Computed properties of MgZn4Se2Te3 (R3m)

This crystal was built from MgCd4Se2Te3 (R3m; itself made from CdTe by substitution) by replacing Cd by Zn.

We optimised the atoms and lattice with plane-wave r2SCAN in our DFT code, keeping the symmetry. We then ran the hybrid HSE06 (VASP) on the result. For comparison we relaxed it with PBEsol (our DFT code) and the machine-learned potential PET-OMat-S.

Computing times, on virtual CPUs of a shared AMD EPYC server
Method | k-points | One run
r2SCAN (our DFT code) | 6×6×6 | 1.8 min on 1 CPU
PBEsol (our DFT code) | 6×6×6 | 64 s on 1 CPU
OFR2 (VASP) | 6×6×6 | not given
MS2 (VASP) | 6×6×6 | not given
HSE06 (VASP) | 3×3×3 | not given
HISS (our DFT code) | 4×4×4 | 70 s on 4 CPUs
PET-OMat-S | n/a | under 1 s on 1 CPU
One run is the wall time to compute the 10-atom cell from scratch, at fixed geometry with those k-points, plus any analysis of its bands, orbitals and charges, which differs between methods. Semilocal runs correct the energies, forces and stresses of HISS (our DFT code) for a coarse k-mesh, and a single run's time leaves them out.

Spin-orbit coupling is left out of the properties listed below, though the crystal holds Te.

Property | r2SCAN | HSE06 | PBEsol | PET-OMat-S
Band gap (eV) | 1.15 | 1.64 | 0.63 | n/a
Formation energy (eV/atom) | −0.727 | n/a | −0.547 | −0.611
Volume per atom (Å³) | 27.11 | n/a | 26.59 | 28.05
Bulk modulus (GPa) | n/a | n/a | n/a | 43
Harmonic-mean electron mass (m_e) | 0.143 | n/a | 0.098 | n/a
Harmonic-mean hole mass (m_e) | 0.30 | n/a | 0.23 | n/a
Highest TO phonon at Γ (cm⁻¹) | 304 | n/a | 301 | 292

In r2SCAN the gap is direct; the valence edge is mainly Te p.

At 0 K, r2SCAN finds no imaginary vibration at the zone centre.

data_MgZn4Se2Te3
_symmetry_space_group_name_H-M 'R3m'
_symmetry_Int_Tables_number 160
_cell_length_a 4.238
_cell_length_b 4.238
_cell_length_c 52.297
_cell_angle_alpha 90
_cell_angle_beta 90
_cell_angle_gamma 120
loop_
_atom_site_label
_atom_site_fract_x
_atom_site_fract_y
_atom_site_fract_z
Mg1 0 0 0.9991
Se1 0 0 0.8524
Se2 0 0 0.2462
Zn1 0 0 0.404
Zn2 0 0 0.8055
Zn3 0 0 0.1993
Zn4 0 0 0.5931
Te1 0 0 0.0525
Te2 0 0 0.4543
Te3 0 0 0.6436

Mg has 4 Te at 2.71 to 2.79 Å.